Relaxed structures: InGaNSb

Biaxial strain was applied to InGaNSb in the (0001) plane. Positive strain is tensile. Indices refer to the conventional cell of the ordered crystal (P3m1). The atoms and the rest of the lattice relaxed, so that the only stress is the imposed one.

InGaNSb (P3m1), relaxed in LDA (CP2K):
{"group": "P3m1", "cell": {"a": 3.85, "c": 6.537}, "sites": [["Ga", "1b", "1/3", "2/3", 0.9331], ["In", "1a", 0, 0, 0.5569], ["N", "1b", "1/3", "2/3", 0.6379], ["Sb", "1a", 0, 0, 0.122]]}

InGaNSb (P3m1), -1% biaxial strain in the (0001) plane, relaxed in LDA (CP2K):
{"group": "P3m1", "cell": {"a": 3.812, "c": 6.584}, "sites": [["Ga", "1b", "1/3", "2/3", 0.9315], ["In", "1a", 0, 0, 0.5563], ["N", "1b", "1/3", "2/3", 0.6387], ["Sb", "1a", 0, 0, 0.1235]]}

InGaNSb (P3m1), -2% biaxial strain in the (0001) plane, relaxed in PBEsol (VASP):
{"group": "P3m1", "cell": {"a": 3.793, "c": 6.718}, "sites": [["Ga", "1b", "1/3", "2/3", 0.9265], ["In", "1a", 0, 0, 0.5572], ["N", "1b", "1/3", "2/3", 0.6396], ["Sb", "1a", 0, 0, 0.1267]]}

InGaNSb (P3m1), -2% biaxial strain in the (0001) plane, relaxed in LDA (CP2K):
{"group": "P3m1", "cell": {"a": 3.774, "c": 6.638}, "sites": [["Ga", "1b", "1/3", "2/3", 0.9297], ["In", "1a", 0, 0, 0.5555], ["N", "1b", "1/3", "2/3", 0.6396], ["Sb", "1a", 0, 0, 0.1252]]}

InGaNSb (P3m1), -3% biaxial strain in the (0001) plane, relaxed in PBEsol (VASP):
{"group": "P3m1", "cell": {"a": 3.754, "c": 6.787}, "sites": [["Ga", "1b", "1/3", "2/3", 0.9245], ["In", "1a", 0, 0, 0.556], ["N", "1b", "1/3", "2/3", 0.6407], ["Sb", "1a", 0, 0, 0.1288]]}

InGaNSb (P3m1), -3% biaxial strain in the (0001) plane, relaxed in LDA (CP2K):
{"group": "P3m1", "cell": {"a": 3.735, "c": 6.704}, "sites": [["Ga", "1b", "1/3", "2/3", 0.9276], ["In", "1a", 0, 0, 0.5544], ["N", "1b", "1/3", "2/3", 0.6408], ["Sb", "1a", 0, 0, 0.1271]]}

InGaNSb (P3m1), -3% biaxial strain in the (0001) plane, other dimensions held, relaxed in PBEsol (VASP):
{"group": "P3m1", "cell": {"a": 3.754, "c": 6.605}, "sites": [["Ga", "1b", "1/3", "2/3", 0.9274], ["In", "1a", 0, 0, 0.5565], ["N", "1b", "1/3", "2/3", 0.6376], ["Sb", "1a", 0, 0, 0.1285]]}

InGaNSb (P3m1), -3% biaxial strain in the (0001) plane, other dimensions held, relaxed in LDA (CP2K):
{"group": "P3m1", "cell": {"a": 3.735, "c": 6.537}, "sites": [["Ga", "1b", "1/3", "2/3", 0.9304], ["In", "1a", 0, 0, 0.5549], ["N", "1b", "1/3", "2/3", 0.6379], ["Sb", "1a", 0, 0, 0.1269]]}
